Crystal record: Ba4ZrPb3O12 (Im-3m)

This crystal was modelled from BaTiO3 (Pm-3m) by replacing Ti by Zr, then replacing 75% of the Zr by Pb in an ordered pattern.

How was it computed?
VASP relaxed the cell in LDA, with PBE PAW potentials (O, Zr_sv, Ba_sv, Pb_d), a 520 eV cutoff, Gaussian smearing of 0.1 eV. A copy was also relaxed with the machine-learned potential SevenNet-0.

Computing times, on virtual CPUs of a shared server
Method | k-points | One run
LDA (VASP) | 5×5×5 | 5.1 min on 2 CPUs
SevenNet-0 | n/a | under 1 s on 1 CPU
One run is the wall time to compute the 20-atom cell from scratch, at fixed geometry with those k-points, plus any analysis of its bands, orbitals and charges, which differs between methods.

Spin-orbit coupling is left out of the properties listed below, though the crystal holds Pb.

What does the calculation predict?
Property | Method and value
Band gap (eV) | LDA gives 0.87
Formation energy (eV/atom) | LDA gives −2.473, SevenNet-0 gives −2.116
Volume per atom (Å³) | LDA gives 15.06, SevenNet-0 gives 16.25
Bulk modulus (GPa) | SevenNet-0 gives 107

In LDA the gap is direct in this ordered cell; the valence edge is mainly O p; the conduction edge is mainly Pb s and O p.

What is known of its stability?
At 0 K, SevenNet-0 finds it unstable, with imaginary vibration at the zone centre (down to 103i cm⁻¹). Its LDA energy of mixing from BaZrO3 and BaPbO3 in the Pm-3m structure is −14 meV/atom.

Where are the atoms?
The crystal is cubic (Im-3m). Its primitive cell in POSCAR format:
Ba4ZrPb3O12
1.0
-7.3139 0 0
-2.438 6.8956 0
-2.438 -3.4478 -5.9717
O Pb Zr Ba
12 3 1 4
Direct
0.75 0.25 0
0.7551 0.7449 0.5
0.2449 0.2551 0.5
0.25 0.75 0
0 0.7449 0.7449
0 0.2551 0.2551
0.5 0.75 0.25
0.5 0.25 0.75
0.75 0 0.25
0.7551 0.5 0.7449
0.25 0 0.75
0.2449 0.5 0.2551
0 0 0
0.5 0 0.5
0.5 0.5 0
0 0.5 0.5
0.5 0 0
0.5 0.5 0.5
0 0 0.5
0 0.5 0